Relaxed structures: TaWCo6

One point defect at a time was put into TaWCo6: W-on-Co antisite (site 1 of 2); Ta-on-Co antisite (site 2 of 2); N interstitial. The perfect cell has 24 atoms. Its lattice was held, and the atoms relaxed.

A neutral Ta-on-Co antisite (site 2 of 2) in TaWCo6 (P-6m2), 24-atom cell, relaxed in PBEsol:
24
Lattice="5.0709 0 4.0693 -2.5354 4.3915 4.0693 -2.5354 -4.3915 4.0693" pbc="T T T"
Co -1.254 -0.729 2.023
Co 0.016 1.414 2.043
Co -1.229 0.74 4.037
Co -1.312 -3.645 4.066
Ta 0 -1.376 4.069
Co 1.229 0.74 4.102
Co 3.911 0.683 4.1
Co -2.519 3.033 4.074
Ta -2.551 1.378 5.941
Co -1.255 -0.736 6.129
Co 1.254 -0.729 6.115
Co -0.016 1.414 6.096
Ta 2.535 1.469 6.104
Co -1.28 3.656 6.079
Ta 0.015 -3.014 6.267
W -2.535 -1.449 8.139
Co -0.016 -1.359 8.134
Co -1.224 0.746 8.142
Co 1.16 0.683 8.108
W 0.136 2.91 8.115
W 2.4 -1.482 8.162
Co -1.205 -0.703 10.154
Co 1.205 -0.703 10.193
Co 0 1.449 10.173

A neutral N interstitial in TaWCo6 (P-6m2), 24-atom cell, spin-polarized, relaxed in PBEsol:
25
Lattice="5.0709 0 4.0693 -2.5354 4.3915 4.0693 -2.5354 -4.3915 4.0693" pbc="T T T"
Co -1.232 -0.711 2.028
Co 1.221 -0.719 2.051
Co -0.013 1.412 2.077
Co 0.043 -1.391 4.036
W 2.53 -1.453 4.064
Co -1.194 0.705 4.055
Co 1.208 0.693 4.078
Co 3.9 0.66 4.11
W -0.021 2.934 4.113
Co -2.522 2.995 4.072
N -1.28 -2.19 5.042
Co -1.241 -0.688 6.137
Co 1.198 -0.675 6.066
Co -0.011 1.422 6.102
Ta -2.519 1.452 6.055
Ta 2.542 1.46 6.11
Ta 0.131 -3 6.226
W 2.386 -1.377 8.031
Co -3.834 0.647 8.115
Co -1.193 0.69 8.137
Co 1.186 0.721 8.129
Co -0.03 -1.385 8.151
Co -1.219 -0.738 10.179
Co 1.206 -0.697 10.175
Co 0.031 1.428 10.163
